Relaxed structures: Co4Ni3Pd

In Co4Ni3Pd, every Ni atom was replaced by Fe, Cu, Ru or Pt. Each began in the structure of Co4Ni3Pd, and the atoms and the lattice relaxed within its symmetry.

Co4Ni3Pd (P-6m2), spin-polarized, relaxed in OFR2 (VASP):
{"group": "P-6m2", "cell": {"a": 4.998, "c": 4.066}, "sites": [["Co", "1f", "2/3", "1/3", 0.5], ["Co", "3k", 0.1731, 0.3462, 0.5], ["Ni", "3j", 0.5002, 0.0004, 0], ["Pd", "1a", 0, 0, 0]]}

Co4Fe3Pd (P-6m2), spin-polarized, relaxed in OFR2 (VASP):
{"group": "P-6m2", "cell": {"a": 5.067, "c": 4.109}, "sites": [["Co", "1f", "2/3", "1/3", 0.5], ["Co", "3k", 0.1744, 0.3489, 0.5], ["Fe", "3j", 0.5031, 0.0061, 0], ["Pd", "1a", 0, 0, 0]]}

Co4Cu3Pd (P-6m2), spin-polarized, relaxed in OFR2 (VASP):
{"group": "P-6m2", "cell": {"a": 5.009, "c": 4.214}, "sites": [["Co", "1f", "2/3", "1/3", 0.5], ["Co", "3k", 0.1708, 0.3416, 0.5], ["Cu", "3j", 0.5002, 0.0004, 0], ["Pd", "1a", 0, 0, 0]]}

Co4PdRu3 (P-6m2), spin-polarized, not the ground state, relaxed in OFR2 (VASP):
{"group": "P-6m2", "cell": {"a": 5.241, "c": 4.111}, "sites": [["Co", "1f", "2/3", "1/3", 0.5], ["Co", "3k", 0.1715, 0.343, 0.5], ["Pd", "1a", 0, 0, 0], ["Ru", "3j", 0.0016, 0.5008, 0]]}

Co4PdPt3 (P-6m2), held on the lattice of Co4Ni3Pd, spin-polarized, relaxed in PBEsol (VASP):
{"group": "P-6m2", "cell": {"a": 4.998, "c": 4.059}, "sites": [["Co", "1f", "2/3", "1/3", 0.5], ["Co", "3k", 0.166, 0.3319, 0.5], ["Pd", "1a", 0, 0, 0], ["Pt", "3j", 0.5, 0.0001, 0]]}
